MgSnN2 (R3m)

This crystal was built from MgGeN2 (R3m; itself made from AlN by substitution) by replacing Ge by Sn.

How was it computed?
PBE: plane-wave DFT (VASP), gave the structure
HSE06: hybrid DFT (VASP), at the PBE geometry
PET-OMAD-S: machine-learned potential, relaxed for itself
SCAN: meta-GGA DFT (VASP), relaxed for itself

Computing times, on virtual CPUs of a shared server
Method | k-points | One run
PBE (VASP) | 10×10×10 | 1.7 min on 1 CPU
SCAN (VASP) | 10×10×10 | 3.5 min on 2 CPUs
HSE06 (VASP) | 6×6×6 | 11 min on 4 CPUs
PET-OMAD-S | n/a | under 1 s on 1 CPU
One run is the wall time to compute the 4-atom cell from scratch, at fixed geometry with those k-points, plus any analysis of its bands, orbitals and charges, which differs between methods.

Where are the atoms?
The crystal is trigonal, R3m (No. 160, hexagonal axes), with a = 3.439 Å, c = 16.957 Å. Its sites are N 3a (0, 0, 0.3749), 3a (0, 0, 0.8772); Mg 3a (0, 0, 0.0045); Sn 3a (0, 0, 0.4934). Mg has 4 N at 2.08 to 2.16 Å; Sn has 4 N at 2.01 to 2.16 Å.

What is known of its stability?
At 0 K, PBE finds no imaginary vibration at the zone centre.

What does the calculation predict?
Property | PBE | HSE06 | PET-OMAD-S | SCAN
Band gap (eV) | 0.00 | 0.59 | n/a | 0.00
Formation energy (eV/atom) | −0.233 | n/a | −0.340 | −0.391
Volume per atom (Å³) | 14.47 | n/a | 14.07 | 14.03
Bulk modulus (GPa) | 114 | n/a | 120 | n/a
Shear modulus (GPa) | 54 | n/a | 56 | n/a
Highest TO phonon at Γ (cm⁻¹) | 643 | n/a | 663 | n/a

It has no band gap in PBE.